Relaxed structures: Xe

Hydrostatic pressure was applied to Xe. The atoms and the lattice relaxed at each pressure.

Xe (P63/mmc), relaxed in r2SCAN+D3(BJ)-ATM+SOC (our DFT code):
{"group": "P6_3/mmc", "cell": {"a": 4.434, "c": 7.239}, "sites": [["Xe", "2c", "1/3", "2/3", 0.25]]}

Xe (P63/mmc), at 1.5 GPa, relaxed in HSE06+D3 (VASP):
{"group": "P6_3/mmc", "cell": {"a": 4.177, "c": 6.82}, "sites": [["Xe", "2c", "1/3", "2/3", 0.25]]}

Xe (P63/mmc), at 1.5 GPa, relaxed in rVV10 (our DFT code):
{"group": "P6_3/mmc", "cell": {"a": 4.041, "c": 6.605}, "sites": [["Xe", "2c", "1/3", "2/3", 0.25]]}

Xe (P63/mmc), at 1.5 GPa, relaxed in r2SCAN+D3(BJ) (our DFT code):
{"group": "P6_3/mmc", "cell": {"a": 4.101, "c": 6.697}, "sites": [["Xe", "2c", "1/3", "2/3", 0.25]]}

Xe (P63/mmc), at 1.5 GPa, relaxed in LDA (VASP):
{"group": "P6_3/mmc", "cell": {"a": 3.94, "c": 6.437}, "sites": [["Xe", "2c", "1/3", "2/3", 0.25]]}

Xe (P63/mmc), at 1.5 GPa, relaxed in r2SCAN+D3(BJ)-ATM+SOC (our DFT code):
{"group": "P6_3/mmc", "cell": {"a": 4.107, "c": 6.708}, "sites": [["Xe", "2c", "1/3", "2/3", 0.25]]}

Xe (P63/mmc), at 3 GPa, relaxed in HSE06+D3 (VASP):
{"group": "P6_3/mmc", "cell": {"a": 4.006, "c": 6.542}, "sites": [["Xe", "2c", "1/3", "2/3", 0.25]]}

Xe (P63/mmc), at 3 GPa, relaxed in rVV10 (our DFT code):
{"group": "P6_3/mmc", "cell": {"a": 3.932, "c": 6.424}, "sites": [["Xe", "2c", "1/3", "2/3", 0.25]]}

Xe (P63/mmc), at 3 GPa, relaxed in r2SCAN+D3(BJ) (our DFT code):
{"group": "P6_3/mmc", "cell": {"a": 3.966, "c": 6.479}, "sites": [["Xe", "2c", "1/3", "2/3", 0.25]]}

Xe (P63/mmc), at 3 GPa, relaxed in LDA (VASP):
{"group": "P6_3/mmc", "cell": {"a": 3.836, "c": 6.269}, "sites": [["Xe", "2c", "1/3", "2/3", 0.25]]}

Xe (P63/mmc), at 3 GPa, relaxed in r2SCAN+D3(BJ)-ATM+SOC (our DFT code):
{"group": "P6_3/mmc", "cell": {"a": 3.972, "c": 6.488}, "sites": [["Xe", "2c", "1/3", "2/3", 0.25]]}

Xe (P63/mmc), at 4.5 GPa, relaxed in HSE06+D3 (VASP):
{"group": "P6_3/mmc", "cell": {"a": 3.9, "c": 6.371}, "sites": [["Xe", "2c", "1/3", "2/3", 0.25]]}

Xe (P63/mmc), at 4.5 GPa, relaxed in rVV10 (our DFT code):
{"group": "P6_3/mmc", "cell": {"a": 3.856, "c": 6.299}, "sites": [["Xe", "2c", "1/3", "2/3", 0.25]]}

Xe (P63/mmc), at 4.5 GPa, relaxed in r2SCAN+D3(BJ) (our DFT code):
{"group": "P6_3/mmc", "cell": {"a": 3.877, "c": 6.335}, "sites": [["Xe", "2c", "1/3", "2/3", 0.25]]}

Xe (P63/mmc), at 4.5 GPa, relaxed in LDA (VASP):
{"group": "P6_3/mmc", "cell": {"a": 3.764, "c": 6.151}, "sites": [["Xe", "2c", "1/3", "2/3", 0.25]]}

Xe (P63/mmc), at 4.5 GPa, relaxed in r2SCAN+D3(BJ)-ATM+SOC (our DFT code):
{"group": "P6_3/mmc", "cell": {"a": 3.882, "c": 6.343}, "sites": [["Xe", "2c", "1/3", "2/3", 0.25]]}
